Relaxed structures: SnSi3C4

Biaxial strain was applied to SnSi3C4 in the (0001) plane. Positive strain is tensile. Indices refer to the conventional cell of the ordered crystal (P3m1). The atoms and the rest of the lattice relaxed, so that the only stress is the imposed one.

SnSi3C4 (P3m1), -3% biaxial strain in the (0001) plane, relaxed in PBEsol:
{"group": "P3m1", "cell": {"a": 3.099, "c": 10.63}, "sites": [["C", "1a", 0, 0, 0.5087], ["C", "1a", 0, 0, 0.98], ["C", "1b", "1/3", "2/3", 0.2763], ["C", "1c", "2/3", "1/3", 0.7448], ["Si", "1a", 0, 0, 0.6855], ["Si", "1b", "1/3", "2/3", 0.4493], ["Si", "1c", "2/3", "1/3", 0.9224], ["Sn", "1a", 0, 0, 0.185]]}

SnSi3C4 (P3m1), -1.5% biaxial strain in the (0001) plane, relaxed in PBEsol:
{"group": "P3m1", "cell": {"a": 3.147, "c": 10.587}, "sites": [["C", "1a", 0, 0, 0.508], ["C", "1a", 0, 0, 0.9798], ["C", "1b", "1/3", "2/3", 0.2752], ["C", "1c", "2/3", "1/3", 0.7443], ["Si", "1a", 0, 0, 0.6859], ["Si", "1b", "1/3", "2/3", 0.4495], ["Si", "1c", "2/3", "1/3", 0.9231], ["Sn", "1a", 0, 0, 0.1862]]}

SnSi3C4 (P3m1), +1.5% biaxial strain in the (0001) plane, relaxed in PBEsol:
{"group": "P3m1", "cell": {"a": 3.243, "c": 10.505}, "sites": [["C", "1a", 0, 0, 0.5069], ["C", "1a", 0, 0, 0.9796], ["C", "1b", "1/3", "2/3", 0.2729], ["C", "1c", "2/3", "1/3", 0.7435], ["Si", "1a", 0, 0, 0.6867], ["Si", "1b", "1/3", "2/3", 0.4496], ["Si", "1c", "2/3", "1/3", 0.9242], ["Sn", "1a", 0, 0, 0.1885]]}

SnSi3C4 (P3m1), +3% biaxial strain in the (0001) plane, relaxed in PBEsol:
{"group": "P3m1", "cell": {"a": 3.291, "c": 10.468}, "sites": [["C", "1a", 0, 0, 0.5065], ["C", "1a", 0, 0, 0.9796], ["C", "1b", "1/3", "2/3", 0.2718], ["C", "1c", "2/3", "1/3", 0.7433], ["Si", "1a", 0, 0, 0.687], ["Si", "1b", "1/3", "2/3", 0.4496], ["Si", "1c", "2/3", "1/3", 0.9246], ["Sn", "1a", 0, 0, 0.1896]]}

SnSi3C4 (P3m1), +3% biaxial strain in the (0001) plane, other dimensions held, relaxed in PBEsol:
{"group": "P3m1", "cell": {"a": 3.291, "c": 10.545}, "sites": [["C", "1a", 0, 0, 0.5067], ["C", "1a", 0, 0, 0.9797], ["C", "1b", "1/3", "2/3", 0.2721], ["C", "1c", "2/3", "1/3", 0.7435], ["Si", "1a", 0, 0, 0.6867], ["Si", "1b", "1/3", "2/3", 0.4493], ["Si", "1c", "2/3", "1/3", 0.9244], ["Sn", "1a", 0, 0, 0.1895]]}
